Orthorhombic Ni2GeSi from first principles

The starting structure is that of PtSi (Pnma), with Pt replaced by Ni and half of the Si replaced by Ge in one ordered arrangement.

PBE: plane-wave DFT (GPAW), gave the structure
SevenNet-0: machine-learned potential, relaxed for itself

Computing times, on virtual CPUs of a shared server
Method | k-points | One run
PBE (GPAW) | 10×6×6 | 1.8 min on 8 CPUs
SevenNet-0 | n/a | under 1 s on 1 CPU
One run is the wall time to compute the 8-atom cell from scratch, at fixed geometry with those k-points, plus any analysis of its bands, orbitals and charges, which differs between methods.

The density of states is a broadened average over interpolated bands, and can be 20% or more from the value at the Fermi level itself. The properties listed below are for a state with no moment on Ni.

Property | PBE | SevenNet-0
Formation energy (eV/atom) | −0.397 | −0.402
Volume per atom (Å³) | 12.97 | 12.90
Bulk modulus (GPa) | n/a | 148
Density of states at E_F (states/eV per atom) | 0.28 | n/a

It has no band gap in PBE, and the states at the Fermi level are mainly Ni d.

At 0 K, SevenNet-0 finds no imaginary vibration in a supercell of 32 atoms.

data_Ni2GeSi
_symmetry_space_group_name_H-M 'Pmn21'
_symmetry_Int_Tables_number 31
_cell_length_a 3.362
_cell_length_b 5.375
_cell_length_c 5.743
_cell_angle_alpha 90
_cell_angle_beta 90
_cell_angle_gamma 90
loop_
_atom_site_label
_atom_site_fract_x
_atom_site_fract_y
_atom_site_fract_z
Si1 0 0.4343 0.0831
Ni1 0 0.7434 0.8112
Ni2 0 0.2697 0.6878
Ge1 0 0.9367 0.418